Crystal record: Zn2Y6Ga3Si (I4mm)

This crystal was modelled from MgY3Ga2 (P4/mmm) by replacing 25% of the Ga by Si in an ordered pattern, then replacing Mg by Zn.

The DFT code relaxed the cell in r2SCAN, with the DFT code's soft PAW datasets, plane waves to 500 eV, Gaussian smearing of 0.1 eV. A copy was also relaxed with the hybrid HSE06 and PBEsol.

Computing times, on virtual CPUs of a shared AMD EPYC server
Method | k-points | One run
r2SCAN | 6×6×6 | 80 s on 1 CPU
PBEsol | 6×6×6 | 59 s on 1 CPU
r2SCAN+SOC | 6×6×6 | 1.8 min on 2 CPUs
HSE06 | 6×6×6 | 58 s on 12 CPUs
HSE12+SOC | 6×6×6 | 8 min on 16 CPUs
One run is the wall time to compute the 12-atom cell from scratch, at fixed geometry with those k-points, plus any analysis of its bands, orbitals and charges, which differs between methods.

HSE06 tends to make a metal's bands too wide and its moments too large, so a GGA is often nearer to measurement. The density of states is a broadened average over interpolated bands, and can be 20% or more from the value at the Fermi level itself.

{"space_group": "I4mm (No. 107)", "abc_angstrom": [5.011, 5.011, 21.44], "angles": [90, 90, 90], "sites": [["Zn", "2a", 0, 0, 0.2521], ["Zn", "2a", 0, 0, 0.7497], ["Si", "2a", 0, 0, 0.0853], ["Ga", "2a", 0, 0, 0.5856], ["Ga", "2a", 0, 0, 0.4143], ["Ga", "2a", 0, 0, 0.9128], ["Y", "4b", 0, 0.5, 0.0009], ["Y", "4b", 0, 0.5, 0.1673], ["Y", "4b", 0, 0.5, 0.3319]]}

Property | r2SCAN | HSE06 | PBEsol
Formation energy (eV/atom) | −0.573 | −0.571 | −0.552
Volume per atom (Å³) | 22.43 | 22.55 | 21.63
Bulk modulus (GPa) | n/a | n/a | 72
Density of states within 0.4 eV of E_F (states/eV per atom) | 0.48 | 0.40 | 0.54
Shear modulus (GPa) | n/a | n/a | 37
Debye temperature from elasticity (K) | n/a | n/a | 302

It has no band gap in r2SCAN, and the states at the Fermi level are mainly Y d. It has none in HSE06 or HSE12+SOC either. The machine-learned potential SevenNet-l3i5 disagrees on the shear modulus, giving 18 GPa.

At 0 K, r2SCAN finds no imaginary vibration at the zone centre.